Relaxed structures: KBiSSe

One point defect at a time was put into KBiSSe: S vacancy; Se-on-S antisite; S-on-Se antisite. The perfect cell has 28 atoms. Its lattice was held, and the atoms relaxed.

A neutral S vacancy in KBiSSe (R3m), 28-atom cell, relaxed in HSE06:
{"group": "R3", "cell": {"a": 11.1, "c": 22.729}, "sites": [["Bi", "3a", 0, 0, 0.0654], ["Bi", "9b", 0.0559, 0.8175, 0.7295], ["Bi", "9b", 0.1606, 0.4442, 0.066], ["K", "3a", 0, 0, 0.5737], ["K", "9b", 0.0516, 0.8045, 0.2365], ["K", "9b", 0.1418, 0.4311, 0.5729], ["S", "9b", 0.0456, 0.8029, 0.9973], ["S", "9b", 0.1425, 0.4294, 0.3312], ["Se", "3a", 0, 0, 0.8058], ["Se", "9b", 0.0493, 0.8158, 0.4716], ["Se", "9b", 0.1448, 0.4316, 0.8038]]}

A neutral S vacancy in KBiSSe (R3m), 28-atom cell, relaxed in PBEsol:
{"group": "R3", "cell": {"a": 11.016, "c": 22.481}, "sites": [["Bi", "3a", 0, 0, 0.9351], ["Bi", "9b", 0.0471, 0.2251, 0.6022], ["Bi", "9b", 0.1458, 0.7181, 0.936], ["K", "3a", 0, 0, 0.4261], ["K", "9b", 0.0461, 0.2367, 0.0941], ["K", "9b", 0.1392, 0.717, 0.4298], ["S", "9b", 0.0481, 0.2405, 0.3364], ["S", "9b", 0.1396, 0.7153, 0.6702], ["Se", "3a", 0, 0, 0.1938], ["Se", "9b", 0.047, 0.2367, 0.8619], ["Se", "9b", 0.1462, 0.7153, 0.194]]}

A neutral S vacancy in KBiSSe (R3m), 28-atom cell, relaxed in r2SCAN:
{"group": "R3", "cell": {"a": 11.123, "c": 22.648}, "sites": [["Bi", "3a", 0, 0, 0.0653], ["Bi", "9b", 0.0539, 0.815, 0.7302], ["Bi", "9b", 0.158, 0.443, 0.0651], ["K", "3a", 0, 0, 0.5736], ["K", "9b", 0.0517, 0.8057, 0.2368], ["K", "9b", 0.1423, 0.4304, 0.5724], ["S", "9b", 0.0469, 0.8047, 0.9966], ["S", "9b", 0.1416, 0.4282, 0.3305], ["Se", "3a", 0, 0, 0.8062], ["Se", "9b", 0.0488, 0.8143, 0.4722], ["Se", "9b", 0.1452, 0.4309, 0.8049]]}

A neutral Se-on-S antisite in KBiSSe (R3m), 28-atom cell, relaxed in HSE06:
{"group": "R3", "cell": {"a": 11.1, "c": 22.729}, "sites": [["Bi", "3a", 0, 0, 0.0647], ["Bi", "9b", 0.0469, 0.8089, 0.7318], ["Bi", "9b", 0.1395, 0.4248, 0.0651], ["K", "3a", 0, 0, 0.572], ["K", "9b", 0.0499, 0.8047, 0.2367], ["K", "9b", 0.1424, 0.4292, 0.572], ["S", "9b", 0.0469, 0.8103, 0.9977], ["S", "9b", 0.142, 0.429, 0.331], ["Se", "3a", 0, 0, 0.3269], ["Se", "3a", 0, 0, 0.8048], ["Se", "9b", 0.0488, 0.8111, 0.4711], ["Se", "9b", 0.1449, 0.4278, 0.8053]]}

A neutral Se-on-S antisite in KBiSSe (R3m), 28-atom cell, relaxed in PBEsol:
{"group": "R3", "cell": {"a": 11.016, "c": 22.481}, "sites": [["Bi", "3a", 0, 0, 0.9352], ["Bi", "9b", 0.0488, 0.242, 0.6016], ["Bi", "9b", 0.1424, 0.7134, 0.9351], ["K", "3a", 0, 0, 0.4279], ["K", "9b", 0.0463, 0.2375, 0.0946], ["K", "9b", 0.1379, 0.7168, 0.4299], ["S", "9b", 0.0463, 0.2374, 0.3368], ["S", "9b", 0.143, 0.7133, 0.6701], ["Se", "3a", 0, 0, 0.1939], ["Se", "3a", 0, 0, 0.6742], ["Se", "9b", 0.0502, 0.2383, 0.8602], ["Se", "9b", 0.1449, 0.7157, 0.1944]]}

A neutral Se-on-S antisite in KBiSSe (R3m), 28-atom cell, relaxed in r2SCAN:
{"group": "R3", "cell": {"a": 11.123, "c": 22.648}, "sites": [["Bi", "3a", 0, 0, 0.0649], ["Bi", "9b", 0.0469, 0.809, 0.7318], ["Bi", "9b", 0.14, 0.4249, 0.0652], ["K", "3a", 0, 0, 0.5719], ["K", "9b", 0.05, 0.8046, 0.2367], ["K", "9b", 0.1422, 0.4292, 0.5719], ["S", "9b", 0.0467, 0.8098, 0.9969], ["S", "9b", 0.1422, 0.4292, 0.3302], ["Se", "3a", 0, 0, 0.3261], ["Se", "3a", 0, 0, 0.8057], ["Se", "9b", 0.049, 0.8114, 0.472], ["Se", "9b", 0.1449, 0.4282, 0.8061]]}

A neutral S-on-Se antisite in KBiSSe (R3m), 28-atom cell, relaxed in HSE06:
{"group": "R3", "cell": {"a": 11.1, "c": 22.729}, "sites": [["Bi", "3a", 0, 0, 0.9216], ["Bi", "9b", 0.048, 0.8134, 0.589], ["Bi", "9b", 0.1436, 0.4283, 0.9223], ["K", "3a", 0, 0, 0.4289], ["K", "9b", 0.0485, 0.8097, 0.096], ["K", "9b", 0.1465, 0.4338, 0.4273], ["S", "3a", 0, 0, 0.1882], ["S", "3a", 0, 0, 0.6574], ["S", "9b", 0.045, 0.8083, 0.855], ["S", "9b", 0.142, 0.4289, 0.1879], ["Se", "9b", 0.0486, 0.8102, 0.3285], ["Se", "9b", 0.1421, 0.4274, 0.6621]]}

A neutral S-on-Se antisite in KBiSSe (R3m), 28-atom cell, relaxed in PBEsol:
{"group": "R3", "cell": {"a": 11.016, "c": 22.481}, "sites": [["Bi", "3a", 0, 0, 0.0782], ["Bi", "9b", 0.0486, 0.2386, 0.7447], ["Bi", "9b", 0.1457, 0.7136, 0.0776], ["K", "3a", 0, 0, 0.5709], ["K", "9b", 0.0457, 0.2324, 0.2394], ["K", "9b", 0.1433, 0.7153, 0.5707], ["S", "3a", 0, 0, 0.3412], ["S", "3a", 0, 0, 0.8129], ["S", "9b", 0.0465, 0.2383, 0.4799], ["S", "9b", 0.141, 0.7118, 0.8127], ["Se", "9b", 0.0482, 0.2388, 0.0035], ["Se", "9b", 0.1435, 0.7154, 0.3369]]}

A neutral S-on-Se antisite in KBiSSe (R3m), 28-atom cell, relaxed in r2SCAN:
{"group": "R3", "cell": {"a": 11.123, "c": 22.648}, "sites": [["Bi", "3a", 0, 0, 0.9219], ["Bi", "9b", 0.0474, 0.8127, 0.5891], ["Bi", "9b", 0.1434, 0.4282, 0.9222], ["K", "3a", 0, 0, 0.4289], ["K", "9b", 0.0486, 0.8099, 0.0959], ["K", "9b", 0.1468, 0.4342, 0.4272], ["S", "3a", 0, 0, 0.1874], ["S", "3a", 0, 0, 0.6584], ["S", "9b", 0.0453, 0.8081, 0.8542], ["S", "9b", 0.1416, 0.4286, 0.1871], ["Se", "9b", 0.0487, 0.8101, 0.3295], ["Se", "9b", 0.1425, 0.4276, 0.6629]]}
